Relaxed structures from a DFT study of Cr on Sr's site in SrTiO3 (Pm-3m)

They can include metastable forms and reference structures, such as a clean host or a free molecule. Learned potentials proposed many of the starting structures, and made any amorphous part.

A periodic cell (CrO36Sr11Ti12, charge +3, net moment 1 μB), relaxed in HSE06:
60
Lattice="3.9067 7.8133 3.9067 3.9067 3.9067 -7.8133 -3.9067 7.8133 -3.9067" pbc="T T T"
O 1.982 15.677 -9.693
O 1.89 9.834 -7.865
Sr 0.052 11.727 -7.941
Sr 3.866 7.744 -7.808
Sr 3.869 11.684 -7.808
O 1.962 13.618 -7.808
Sr 3.868 15.347 -7.793
O 3.921 17.775 -6.094
O 2.039 7.848 -5.958
O 2.043 15.673 -5.995
Ti 2.016 5.771 -5.935
O -0.068 9.548 -5.871
O 3.932 9.816 -5.858
Ti -1.954 10.001 -5.883
Ti 1.968 13.594 -5.937
O 3.881 13.623 -5.869
O 5.786 15.687 -5.898
O 3.911 5.901 -5.805
O -0.095 6.098 -5.817
Ti 1.877 9.658 -5.819
O 1.845 11.736 -5.779
O 1.792 3.979 -5.717
Sr 3.932 7.768 -3.978
O -1.887 9.922 -3.966
Sr 4.006 11.635 -3.992
Sr 3.967 15.56 -3.985
O 1.947 5.994 -3.91
Sr 0.025 7.795 -3.878
O 1.932 9.677 -3.942
O 6.074 9.96 -3.945
Sr 0.007 11.694 -3.942
O 5.769 13.706 -3.931
O 2.005 17.403 -3.918
O 1.875 13.907 -3.848
O 0.049 2.063 -2.077
O 2.088 3.928 -2.128
Ti 2.021 5.939 -2.066
Ti -1.992 9.665 -2.066
O 3.946 9.69 -2.053
O 2.066 11.732 -2.092
Ti 2.037 13.491 -2.066
O -0.002 5.771 -2.007
O 3.895 5.969 -1.984
O -1.781 7.88 -1.957
O 0.041 9.859 -1.991
Ti -1.861 5.794 -1.892
O 1.873 7.817 -1.873
Ti 1.897 9.705 -1.95
Ti 5.786 9.672 -1.906
O 0.052 13.836 -1.815
O 0.065 0.348 -0.089
Sr 3.834 7.8 -0.05
O 1.982 9.863 -0.071
O 1.786 13.826 -0.078
O 2.006 5.752 -0.021
Sr 3.886 11.708 -0.016
Cr 0.022 14.467 -0.048
Ti 1.874 5.775 1.82
O 1.92 7.866 1.756
Ti 2.013 9.647 1.965

A periodic cell (CrO36Sr11Ti12, charge +2, net moment 2 μB), relaxed in HSE06:
60
Lattice="3.9067 7.8133 3.9067 3.9067 3.9067 -7.8133 -3.9067 7.8133 -3.9067" pbc="T T T"
Ti 1.873 13.616 -9.819
O 2.007 11.756 -9.631
O -1.754 9.979 -7.872
O 2.04 6.19 -7.8
O 1.789 9.701 -7.83
Sr 0.015 11.766 -7.84
O 2.04 13.776 -7.767
O 3.922 17.739 -6.374
Ti 1.973 5.951 -5.99
O -1.848 7.876 -5.997
O 3.944 9.801 -6.004
Ti 1.861 9.784 -5.943
O 1.964 11.744 -5.916
Ti 1.908 13.641 -5.899
Ti 5.829 13.771 -5.856
Ti -2.025 9.712 -5.776
O 0.044 9.811 -5.757
O 3.948 5.961 -5.736
O 1.963 7.839 -5.722
O 3.943 13.62 -5.717
O 2.025 15.665 -5.707
O 6.05 11.719 -5.304
Sr -0.03 3.924 -3.889
O 1.897 5.708 -3.919
O -1.595 5.968 -3.88
Sr 3.842 7.797 -3.908
Sr 0.027 7.857 -3.935
O 5.721 9.646 -3.901
O -1.956 9.743 -3.893
O 2.057 9.875 -3.862
Cr 6.975 10.968 -3.926
Sr 0.005 11.679 -3.946
Sr 3.794 11.724 -3.907
Sr 3.899 15.611 -3.885
O 1.783 13.604 -3.805
O 6.081 11.712 -2.476
O 0.056 2.058 -2.075
Ti -1.942 5.939 -2.088
O 1.994 7.834 -2.061
O 3.965 13.616 -2.079
Ti 1.942 5.818 -2.04
O 3.943 5.902 -2.036
Ti 1.886 9.728 -1.993
O 0.036 9.767 -1.984
O -1.874 11.759 -2.049
Ti 1.982 13.667 -1.922
O 2.008 3.971 -1.806
O 0.038 5.881 -1.789
Ti 5.775 9.681 -1.826
O 3.962 9.844 -1.809
O 1.912 11.766 -1.789
O 0.033 13.863 -1.399
Sr -0.014 3.927 -0.08
Sr -0.034 7.832 -0.055
Sr -0.025 11.645 -0.024
O 2.16 6.055 0.092
Sr 3.904 7.823 0.056
O 1.893 9.575 0.095
Ti 1.85 5.749 1.844
O 1.903 11.755 1.817

A periodic cell (CrO36Sr11Ti12, charge +1, net moment 3 μB), relaxed in HSE06:
60
Lattice="3.9067 7.8133 3.9067 3.9067 3.9067 -7.8133 -3.9067 7.8133 -3.9067" pbc="T T T"
Ti 1.873 13.611 -9.816
O 2.015 11.768 -9.637
O -1.768 9.962 -7.854
Sr 0.002 11.745 -7.861
O 2.044 6.168 -7.796
O 1.805 9.712 -7.824
O 2.048 13.781 -7.77
Sr 3.878 15.56 -7.831
O 3.932 17.738 -6.273
Ti 1.952 5.871 -5.989
O -1.849 7.875 -5.989
O 3.946 9.816 -5.989
Ti 1.871 9.751 -5.934
O 1.969 11.757 -5.91
Ti 1.908 13.636 -5.9
Ti 5.825 13.669 -5.851
Ti -2.023 9.722 -5.792
O 0.047 9.815 -5.755
O 3.955 5.962 -5.737
O 1.973 7.858 -5.728
O 3.943 13.643 -5.717
O 2.023 15.673 -5.713
O 6.024 11.753 -5.425
O 1.892 5.728 -3.909
O -1.635 5.966 -3.886
Sr 0.016 7.834 -3.941
Sr 3.856 7.806 -3.925
O -1.957 9.75 -3.9
O 5.751 9.677 -3.891
O 2.062 9.881 -3.861
Cr 7.078 10.997 -3.9
Sr -0.011 11.683 -3.947
Sr 3.824 11.713 -3.916
Sr 3.897 15.6 -3.896
O 1.79 13.604 -3.814
O 6.035 11.748 -2.35
O 0.06 2.058 -2.075
Ti -1.963 5.881 -2.076
O 1.994 7.838 -2.055
O 3.966 13.644 -2.071
Ti 1.936 5.827 -2.035
O 3.946 5.905 -2.037
Ti 1.887 9.74 -1.997
O 0.042 9.779 -1.987
O -1.871 11.773 -2.035
Ti 1.935 13.672 -1.932
O 2.012 3.966 -1.819
O 0.043 5.881 -1.799
Ti 5.779 9.702 -1.838
O 3.955 9.835 -1.806
O 1.925 11.761 -1.794
O 0.037 13.85 -1.518
Sr -0.018 3.919 -0.065
Sr -0.042 7.814 -0.058
Sr 3.861 11.732 0.017
O 2.14 6.037 0.07
Sr 3.891 7.81 0.056
O 1.889 9.592 0.091
O 1.918 11.772 1.836
Ti 1.871 5.788 1.856

A periodic cell (CrO36Sr11Ti12, net moment 4 μB), relaxed in HSE06:
60
Lattice="3.9067 7.8133 3.9067 3.9067 3.9067 -7.8133 -3.9067 7.8133 -3.9067" pbc="T T T"
O 1.598 11.689 -9.894
Ti 1.923 9.816 -9.731
Ti 1.982 13.77 -9.671
O -1.826 9.813 -7.874
O 2.325 5.747 -7.844
Sr -0.005 7.849 -7.792
Sr 3.922 7.892 -7.761
O 1.839 9.802 -7.84
Sr 3.95 11.745 -7.763
O 2.118 13.641 -7.834
Sr 0.001 11.755 -7.727
Cr 3.911 4.497 -7.22
O 2.309 3.882 -6.004
O -1.8 7.78 -5.963
O -0.008 13.583 -5.958
O 1.81 7.797 -5.921
O 3.887 9.67 -5.945
O 2.026 11.703 -5.883
O 5.749 11.682 -5.933
O 1.851 15.593 -5.873
O 3.918 17.294 -5.935
Ti 1.924 5.941 -5.766
Ti -1.995 9.759 -5.812
Ti 1.977 9.822 -5.807
Ti 5.904 9.85 -5.77
Ti 1.997 13.714 -5.777
O -0.054 9.863 -5.716
O 3.951 13.742 -5.709
O 3.912 6.073 -5.632
O -1.808 5.776 -3.953
O 5.757 9.671 -3.953
Sr -0.011 3.913 -3.861
O 1.813 5.801 -3.935
Sr -0.04 7.834 -3.876
O -2.31 9.628 -3.946
O 2.039 9.75 -3.939
Sr 3.949 11.73 -3.883
Sr 0.039 11.758 -3.88
O 1.881 13.638 -3.944
Sr 3.911 7.861 -3.83
O -0.054 9.622 -2.119
O 3.978 13.512 -2.116
O 2.062 7.81 -1.987
O -1.828 11.689 -2.039
O 1.851 11.686 -1.996
O 0.023 13.705 -1.951
O -1.818 3.861 -1.927
O 1.827 3.898 -1.922
Ti 1.964 5.879 -1.879
O -0.046 6.034 -1.873
Ti 1.994 9.797 -1.917
Ti 5.964 9.802 -1.926
O 3.929 9.902 -1.889
Ti 1.913 13.719 -1.88
O 2.015 5.864 -0.04
Sr 3.928 7.813 0.001
O 1.822 9.758 -0.047
Sr 0.049 11.726 0.027
O 3.916 9.686 1.65
Ti 2.046 9.787 2.004

A periodic cell (CrO36Sr11Ti12, charge +4), relaxed in DD-RSH-CAM:
60
Lattice="3.9067 7.8133 3.9067 3.9067 3.9067 -7.8133 -3.9067 7.8133 -3.9067" pbc="T T T"
Ti 1.853 9.908 -9.772
O 1.975 7.757 -9.706
O 1.958 11.693 -9.587
Ti 2.013 13.767 -9.588
Cr 3.871 5.133 -7.782
Sr -0.028 7.861 -7.802
Sr 3.899 11.754 -7.81
O 1.849 13.768 -7.784
O 3.836 19.269 -7.753
O 2.146 5.7 -7.725
O 1.887 9.723 -7.735
Sr 0.05 11.748 -7.749
O 3.81 5.681 -6.053
Ti -1.889 9.864 -5.95
O 5.775 7.765 -5.909
O 1.968 11.738 -5.898
O 5.671 11.68 -5.858
Ti 5.686 13.744 -5.936
O 3.827 9.724 -5.817
O -0.085 9.85 -5.753
Ti 1.971 9.856 -5.849
Ti 5.845 9.893 -5.753
O -0.031 13.599 -5.814
O 3.869 13.754 -5.784
Ti 1.827 6.081 -5.737
O 1.835 7.831 -5.746
Ti 1.832 13.619 -5.73
O 1.812 15.617 -5.718
O 3.817 17.522 -5.745
O 2.012 5.675 -3.975
O 1.865 2.122 -3.889
O -1.913 5.848 -3.88
Sr 3.858 7.884 -3.855
O -2.272 9.575 -3.851
O 1.934 9.852 -3.86
Sr 3.816 11.747 -3.924
O 1.907 13.588 -3.891
Sr -0.116 4.009 -3.828
Sr -0.124 7.9 -3.798
O 5.765 9.663 -3.842
Sr -0.067 11.797 -3.823
O 2.056 15.589 -2.074
O 2 7.806 -2.011
Ti 1.99 9.893 -1.988
O 3.983 13.488 -2.008
O -0.047 13.651 -1.988
O -0.012 5.916 -1.946
Ti 1.9 5.949 -1.871
Ti 5.824 9.542 -1.947
O -0.069 9.754 -1.949
O 3.933 9.96 -1.934
O 1.854 11.706 -1.865
Ti 1.833 13.787 -1.878
O 1.819 3.854 -1.82
O -0.065 1.76 -1.647
Sr -0.01 4.244 -0.016
O 1.902 5.92 0.002
Sr 0.011 11.837 -0.008
Sr 3.801 7.805 0.097
O 1.975 9.732 0.063

A periodic cell (CrO36Sr11Ti12, charge +3, net moment 1 μB), relaxed in DD-RSH-CAM:
60
Lattice="3.9067 7.8133 3.9067 3.9067 3.9067 -7.8133 -3.9067 7.8133 -3.9067" pbc="T T T"
O 1.981 15.68 -9.713
O 1.896 9.827 -7.866
Sr 0.056 11.734 -7.943
Sr 3.859 7.743 -7.801
Sr 3.87 11.695 -7.808
O 1.961 13.631 -7.807
Sr 3.866 15.332 -7.789
O 3.922 17.763 -6.103
O 2.02 7.851 -5.95
O 2.036 15.674 -5.974
Ti 2.022 5.777 -5.931
O -0.066 9.582 -5.871
O 3.932 9.809 -5.857
Ti -1.956 10.015 -5.88
Ti 1.961 13.603 -5.935
O 3.881 13.633 -5.869
O 5.801 15.692 -5.896
O 3.911 5.906 -5.812
O -0.106 6.078 -5.818
Ti 1.881 9.67 -5.822
O 1.858 11.739 -5.792
O 1.801 3.979 -5.728
Sr 3.932 7.765 -3.982
O -1.888 9.916 -3.969
Sr 4.015 11.64 -3.995
Sr 3.974 15.556 -3.986
O 1.953 5.985 -3.912
Sr 0.034 7.793 -3.883
O 1.929 9.686 -3.944
O 6.082 9.945 -3.944
Sr 0.006 11.688 -3.946
O 5.774 13.711 -3.93
O 2.004 17.43 -3.918
O 1.871 13.88 -3.843
O 0.051 2.063 -2.074
O 2.07 3.939 -2.11
Ti 2.018 5.938 -2.064
Ti -1.988 9.67 -2.067
O 2.053 11.718 -2.078
Ti 2.031 13.472 -2.063
O -0.002 5.793 -2.014
O 3.897 5.959 -1.986
O -1.796 7.881 -1.953
Ti 1.902 9.702 -1.957
O 3.949 9.696 -2.048
O 0.04 9.844 -1.991
Ti -1.858 5.803 -1.892
O 1.889 7.818 -1.892
Ti 5.786 9.681 -1.903
O 0.051 13.827 -1.806
O 0.064 0.315 -0.09
Sr 3.83 7.799 -0.054
O 1.979 9.846 -0.071
O 1.775 13.817 -0.079
O 2.009 5.777 -0.02
Sr 3.89 11.703 -0.017
Cr 0.022 14.448 -0.048
Ti 1.873 5.781 1.817
O 1.915 7.867 1.772
Ti 2.014 9.653 1.965

A periodic cell (CrO36Sr11Ti12, charge +2, net moment 2 μB), relaxed in DD-RSH-CAM:
60
Lattice="3.9067 7.8133 3.9067 3.9067 3.9067 -7.8133 -3.9067 7.8133 -3.9067" pbc="T T T"
Ti 1.88 13.62 -9.82
O 2.01 11.756 -9.648
O -1.768 9.968 -7.875
O 2.033 6.19 -7.806
O 1.792 9.717 -7.836
Sr 0.013 11.765 -7.836
O 2.031 13.763 -7.767
O 3.922 17.742 -6.384
Ti 1.982 5.95 -5.989
O -1.852 7.877 -5.979
Ti 5.744 9.654 -5.965
O 3.933 9.8 -5.995
Ti 1.862 9.785 -5.941
O 1.96 11.741 -5.907
Ti 1.914 13.641 -5.891
O 3.946 5.96 -5.752
Ti -2.017 9.723 -5.772
O 0.039 9.809 -5.768
Ti 5.837 13.772 -5.847
O 1.959 7.839 -5.742
O 3.943 13.625 -5.728
O 2.017 15.66 -5.714
O 6.051 11.709 -5.298
Sr -0.032 3.924 -3.886
O 1.912 5.722 -3.922
O -1.596 5.962 -3.886
Sr 3.841 7.795 -3.911
Sr 0.035 7.858 -3.932
O 5.734 9.644 -3.9
O -1.944 9.756 -3.894
O 2.043 9.867 -3.864
Cr 6.985 10.953 -3.921
Sr 0.005 11.68 -3.95
Sr 3.794 11.732 -3.904
Sr 3.892 15.608 -3.88
O 1.79 13.609 -3.805
O 6.074 11.707 -2.486
O 0.056 2.059 -2.062
Ti -1.927 5.94 -2.086
O 1.992 7.835 -2.051
O 3.966 13.624 -2.071
Ti 1.952 5.827 -2.04
O 3.942 5.899 -2.028
Ti 1.888 9.734 -1.986
O 0.033 9.767 -1.975
O -1.881 11.755 -2.042
Ti 1.995 13.675 -1.914
O 2 3.971 -1.824
O 0.04 5.88 -1.807
Ti 5.767 9.675 -1.83
O 3.955 9.835 -1.813
O 1.915 11.764 -1.802
O 0.028 13.863 -1.396
Sr -0.012 3.933 -0.083
Sr -0.035 7.837 -0.058
Sr -0.015 11.64 -0.022
O 2.146 6.042 0.092
Sr 3.899 7.814 0.069
O 1.901 9.584 0.095
O 1.908 11.757 1.828

A periodic cell (CrO36Sr11Ti12, charge +1, net moment 3 μB), relaxed in DD-RSH-CAM:
60
Lattice="3.9067 7.8133 3.9067 3.9067 3.9067 -7.8133 -3.9067 7.8133 -3.9067" pbc="T T T"
Ti 1.884 13.618 -9.816
O 2.018 11.766 -9.654
O -1.784 9.946 -7.864
Sr 0.003 11.745 -7.857
O 2.034 6.155 -7.801
O 1.815 9.724 -7.827
O 2.035 13.769 -7.769
Sr 3.884 15.556 -7.827
O 3.93 17.739 -6.275
Ti 1.965 5.875 -5.98
O -1.852 7.874 -5.977
O 3.941 9.808 -5.982
Ti 1.878 9.758 -5.926
O 1.962 11.752 -5.9
Ti 1.916 13.64 -5.888
O 3.954 5.959 -5.756
Ti -2.01 9.733 -5.792
O 0.045 9.814 -5.768
Ti 5.839 13.678 -5.838
O 1.968 7.856 -5.75
O 3.939 13.645 -5.733
O 2.012 15.671 -5.724
O 6.02 11.746 -5.431
O 1.906 5.741 -3.913
O -1.648 5.957 -3.889
Sr 0.019 7.836 -3.938
Sr 3.855 7.799 -3.925
O 5.755 9.679 -3.894
O -1.942 9.765 -3.902
O 2.049 9.87 -3.863
Cr 7.076 10.994 -3.904
Sr -0.004 11.684 -3.945
Sr 3.821 11.721 -3.91
Sr 3.901 15.598 -3.889
O 1.804 13.612 -3.817
O 6.032 11.745 -2.354
O 0.058 2.056 -2.063
Ti -1.957 5.892 -2.067
O 3.965 13.648 -2.062
Ti 1.946 5.836 -2.029
O 3.942 5.897 -2.026
O 1.988 7.836 -2.048
Ti 1.893 9.747 -1.984
O 0.04 9.777 -1.976
O -1.882 11.772 -2.03
Ti 1.948 13.685 -1.917
O 2.006 3.965 -1.835
O 0.043 5.88 -1.818
Ti 5.774 9.697 -1.844
O 3.952 9.827 -1.818
O 1.925 11.757 -1.811
O 0.032 13.846 -1.523
Sr -0.021 3.917 -0.07
Sr -0.044 7.822 -0.057
Sr 3.862 11.735 0.022
O 2.123 6.022 0.074
Sr 3.887 7.805 0.069
O 1.896 9.606 0.087
O 1.923 11.771 1.845
Ti 1.864 5.782 1.861

A periodic cell (CrO36Sr11Ti12, net moment 4 μB), relaxed in DD-RSH-CAM:
60
Lattice="3.9067 7.8133 3.9067 3.9067 3.9067 -7.8133 -3.9067 7.8133 -3.9067" pbc="T T T"
O 1.629 11.694 -9.876
Ti 1.918 9.802 -9.749
Ti 1.979 13.764 -9.677
O -1.836 9.808 -7.865
O 2.298 5.76 -7.839
Sr -0.008 7.848 -7.798
Sr 3.919 7.887 -7.77
O 1.856 9.799 -7.831
Sr 3.946 11.736 -7.765
O 2.106 13.65 -7.828
Sr -0.002 11.746 -7.736
Cr 3.914 4.478 -7.24
O 2.287 3.886 -5.989
O -1.813 7.784 -5.952
O 1.827 7.8 -5.906
O 3.892 9.681 -5.935
O 2.023 11.708 -5.872
O 5.76 11.688 -5.925
O -0.003 13.591 -5.946
O 1.867 15.598 -5.866
O 3.92 17.322 -5.926
Ti 1.926 5.936 -5.773
Ti -1.999 9.753 -5.83
Ti 1.967 9.812 -5.82
Ti 5.901 9.839 -5.787
Ti 1.99 13.703 -5.791
O -0.041 9.856 -5.729
O 3.948 13.737 -5.719
O 3.915 6.06 -5.646
Sr -0.015 3.909 -3.865
O -1.822 5.784 -3.946
O 1.829 5.812 -3.929
Sr -0.05 7.836 -3.879
O -2.281 9.642 -3.941
O 5.771 9.678 -3.947
O 2.034 9.757 -3.93
Sr 3.946 11.729 -3.886
Sr 0.031 11.758 -3.887
O 1.888 13.644 -3.936
Sr 3.913 7.859 -3.843
O -0.051 9.637 -2.099
O 3.98 13.529 -2.095
O 2.058 7.814 -1.98
O -1.836 11.691 -2.024
O 1.86 11.691 -1.986
O 0.021 13.7 -1.953
O -1.83 3.869 -1.932
O 1.843 3.902 -1.922
Ti 1.955 5.875 -1.892
O -0.035 6.016 -1.878
Ti 1.989 9.79 -1.931
Ti 5.95 9.793 -1.942
O 3.93 9.894 -1.896
Ti 1.911 13.709 -1.898
O 2.01 5.869 -0.034
Sr 3.926 7.813 -0.004
O 1.84 9.76 -0.042
Sr 0.049 11.728 0.025
O 3.917 9.693 1.68
Ti 2.034 9.774 1.993

A periodic cell (CrO36Sr11Ti12, charge +2, net moment 2 μB), relaxed in HSE06:
60
Lattice="3.9067 7.8133 3.9067 3.9067 3.9067 -7.8133 -3.9067 7.8133 -3.9067" pbc="T T T"
O 1.872 7.884 -9.635
Ti 2.061 9.69 -9.641
O 2.003 15.68 -9.609
O 1.724 9.98 -7.861
Sr -0.053 11.75 -7.857
O 1.972 5.838 -7.803
Sr 3.9 7.78 -7.802
O 2.01 13.503 -7.821
Sr 3.889 15.529 -7.81
O -1.822 9.615 -7.743
O 3.905 17.798 -6.381
O 1.937 7.871 -5.967
O 3.884 9.783 -6.041
Ti 1.982 13.64 -5.966
O 1.989 15.682 -5.971
Ti 2.029 5.786 -5.945
Ti 5.768 9.745 -5.873
Ti -1.97 9.783 -5.878
O 3.883 5.946 -5.753
Ti 1.899 9.731 -5.806
O 3.849 13.678 -5.761
O 1.876 3.945 -5.694
O -0.038 9.723 -5.729
O 1.915 11.75 -5.711
O -2.139 7.841 -5.329
Sr -0.005 11.704 -3.963
Sr 3.889 11.72 -3.963
O -1.828 5.746 -3.888
O 1.843 5.978 -3.869
Sr 0.06 7.795 -3.925
Sr 3.885 7.79 -3.942
O 2.05 9.687 -3.905
O 5.501 9.848 -3.881
O -2.008 10.104 -3.882
Sr 3.924 15.582 -3.936
O 1.756 13.884 -3.827
O -2.111 7.833 -2.453
O 1.947 3.936 -2.055
O 3.885 5.899 -2.053
Ti -1.973 9.775 -2.104
Ti 5.742 9.763 -2.084
O 1.87 11.764 -2.07
Ti 2.047 13.595 -2.063
O 3.857 13.741 -2.06
Ti 2.028 5.853 -2.011
O -0.033 9.707 -2.031
Ti 1.911 9.713 -1.918
O -0.023 5.901 -1.759
O 1.946 7.838 -1.837
O 3.876 9.794 -1.788
O -0.004 13.866 -1.378
Sr 0.033 7.829 0.03
Sr 3.876 7.848 -0.01
O 1.831 9.878 0.002
Sr 3.924 11.692 -0.006
Cr 0.732 14.79 0.002
O 2.163 5.795 0.094
O 3.869 9.865 1.829
O 1.885 7.856 1.853
Ti 2.013 9.674 1.977

A periodic cell (CrO36Sr11Ti12, charge +2, net moment 2 μB), relaxed in DD-RSH-CAM:
60
Lattice="3.9067 7.8133 3.9067 3.9067 3.9067 -7.8133 -3.9067 7.8133 -3.9067" pbc="T T T"
O 1.878 7.88 -9.642
Ti 2.064 9.681 -9.646
O 1.996 15.676 -9.624
O 1.736 9.966 -7.868
Sr -0.055 11.747 -7.856
O 1.956 5.849 -7.805
Sr 3.904 7.785 -7.792
O 1.996 13.513 -7.823
Sr 3.887 15.531 -7.81
O -1.839 9.627 -7.742
O 3.911 17.792 -6.39
O 1.935 7.871 -5.957
O 3.884 9.785 -6.022
Ti 1.976 13.645 -5.966
O 1.985 15.68 -5.966
Ti 2.024 5.792 -5.944
Ti -1.975 9.799 -5.864
Ti 5.77 9.76 -5.857
O 3.88 5.945 -5.768
Ti 1.896 9.738 -5.807
O 3.845 13.678 -5.777
O 1.877 3.943 -5.712
O -0.04 9.726 -5.742
O 1.914 11.749 -5.726
O -2.138 7.833 -5.323
Sr -0.008 11.707 -3.968
Sr 3.89 11.718 -3.967
O -1.823 5.753 -3.887
O 1.856 5.964 -3.867
Sr 0.067 7.796 -3.927
Sr 3.879 7.792 -3.945
O 2.03 9.696 -3.907
O 5.508 9.837 -3.884
O -2 10.099 -3.884
Sr 3.922 15.58 -3.933
O 1.768 13.868 -3.821
O -2.12 7.831 -2.468
Ti -1.974 9.794 -2.096
Ti 5.744 9.767 -2.082
O 1.874 11.757 -2.059
Ti 2.047 13.584 -2.057
O 3.856 13.734 -2.052
O 1.948 3.935 -2.045
Ti 2.025 5.861 -2.003
O 3.884 5.895 -2.04
O -0.036 9.704 -2.02
O 1.947 7.836 -1.852
Ti 1.911 9.715 -1.919
O -0.023 5.899 -1.769
O 3.876 9.79 -1.806
O 0.008 13.865 -1.375
Sr 0.037 7.83 0.036
Sr 3.881 7.846 -0.012
O 1.842 9.863 -0.001
Sr 3.936 11.684 -0.007
Cr 0.754 14.8 0.006
O 2.151 5.806 0.099
O 3.867 9.861 1.84
O 1.881 7.856 1.865
Ti 2.01 9.679 1.982

A periodic cell (CrO36Sr11Ti12, charge +3, atomic moments summing to 0.9 μB), relaxed in r2SCAN:
60
Lattice="3.9067 7.8133 3.9067 3.9067 3.9067 -7.8133 -3.9067 7.8133 -3.9067" pbc="T T T"
Ti 1.901 9.872 -9.773
Ti 2.032 13.737 -9.641
O 1.982 11.695 -9.55
Cr 3.885 5.046 -7.764
Sr 0.026 7.817 -7.805
O 1.924 9.661 -7.752
Sr 0.078 11.72 -7.762
O 1.9 13.815 -7.782
O 2.116 5.713 -7.735
O 3.834 19.133 -7.718
O 3.853 5.699 -5.992
O 2.053 11.725 -5.963
Ti -1.885 9.833 -5.909
Ti 1.997 9.827 -5.852
Ti 5.774 13.717 -5.916
O 3.874 9.667 -5.822
O -0.026 9.858 -5.759
Ti 5.891 9.853 -5.763
O 5.671 11.683 -5.849
O 0.004 13.554 -5.827
Ti 1.902 13.609 -5.764
O 3.901 13.792 -5.811
Ti 1.871 6.027 -5.75
O 1.835 7.803 -5.712
O 1.794 15.61 -5.66
O 3.861 17.47 -5.734
O 2.026 5.609 -3.953
O 1.903 2.166 -3.899
O -1.855 5.845 -3.881
Sr 3.902 7.833 -3.88
O -2.161 9.564 -3.868
O 1.972 9.875 -3.88
Sr 3.879 11.726 -3.944
O 1.965 13.534 -3.893
Sr -0.067 3.961 -3.822
Sr -0.097 7.882 -3.821
O 5.79 9.604 -3.848
Sr -0.021 11.76 -3.837
O 2.123 15.585 -2.109
O 2.074 7.814 -2.049
O -0.013 9.716 -1.953
Ti 2.028 9.854 -1.98
O 3.987 13.427 -1.996
O -0.008 13.648 -2.013
O -1.866 3.861 -1.918
O 0.02 5.925 -1.942
Ti 1.949 5.911 -1.887
Ti 5.86 9.556 -1.932
O 3.975 10.02 -1.944
Ti 1.9 13.739 -1.888
O 1.852 3.87 -1.796
O 1.85 11.704 -1.842
O -0.013 1.753 -1.724
Sr 0.033 4.172 -0.012
O 1.94 5.936 0.005
Sr 0.041 7.833 -0.009
O 2.024 9.695 0.041
Sr 0.035 11.8 -0.001
Sr 3.862 7.792 0.123
O 1.929 3.868 1.861
